Relaxed structures: PbSiCSn

Superlattices of PbSiCSn and NbSiCSn were built with (001) interfaces. Each has n planes of Pb and then n of Nb, and n was varied. Indices refer to the conventional cell of the ordered crystal (Pmn21). Each stands free: its atoms and lattice relaxed, so the two kinds of layer share one in-plane lattice. The two pure crystals are given unstrained, in the same structure.

PbSiCSn (Pmn21), relaxed in SCAN (VASP):
{"group": "Pmn2_1", "cell": {"a": 3.182, "b": 9.684, "c": 5.301}, "sites": [["C", "2a", 0, 0.9627, 0.0264], ["Pb", "2a", 0, 0.3562, 0.8767], ["Si", "2a", 0, 0.0527, 0.7151], ["Sn", "2a", 0, 0.7271, 0.8818]]}

NbPbSi2C2Sn2 (Pm), 1 + 1 superlattice, relaxed in SCAN (VASP):
{"group": "Pm", "cell": {"a": 4.552, "b": 3.078, "c": 10.657, "beta": 97.1}, "sites": [["C", "1a", 0.8965, 0, 0.9484], ["C", "1b", 0.4189, 0.5, 0.0654], ["Nb", "1a", 0.1922, 0, 0.3534], ["Pb", "1b", 0.7633, 0.5, 0.5455], ["Si", "1a", 0.2021, 0, 0.0945], ["Si", "1b", 0.6778, 0.5, 0.9509], ["Sn", "1a", 0.1719, 0, 0.7826], ["Sn", "1b", 0.6772, 0.5, 0.2593]]}

NbPbSi2C2Sn2 (Pm), 2 + 2 superlattice, relaxed in PBEsol (GPAW):
{"group": "Pm", "cell": {"a": 9.158, "b": 3.148, "c": 9.789, "beta": 97.54}, "sites": [["C", "1a", 0.9353, 0, 0.4762], ["C", "1a", 0.9436, 0, 0.9833], ["C", "1b", 0.0589, 0.5, 0.7382], ["C", "1b", 0.0603, 0.5, 0.2505], ["Nb", "1a", 0.4015, 0, 0.6062], ["Nb", "1b", 0.6006, 0.5, 0.264], ["Pb", "1a", 0.3557, 0, 0.1025], ["Pb", "1b", 0.6469, 0.5, 0.7747], ["Si", "1a", 0.0731, 0, 0.1479], ["Si", "1a", 0.0803, 0, 0.6311], ["Si", "1b", 0.9076, 0.5, 0.3656], ["Si", "1b", 0.939, 0.5, 0.8746], ["Sn", "1a", 0.6949, 0, 0.5003], ["Sn", "1a", 0.7301, 0, 0.0744], ["Sn", "1b", 0.2725, 0.5, 0.39], ["Sn", "1b", 0.2996, 0.5, 0.8205]]}

NbSiCSn (Pmn21), unstable to distortion according to a learned potential, relaxed in SCAN (VASP):
{"group": "Pmn2_1", "cell": {"a": 3.097, "b": 9.098, "c": 4.479}, "sites": [["C", "2a", 0, 0.9384, 0.0508], ["Nb", "2a", 0, 0.4036, 0.847], ["Si", "2a", 0, 0.0918, 0.7746], ["Sn", "2a", 0, 0.7218, 0.8276]]}
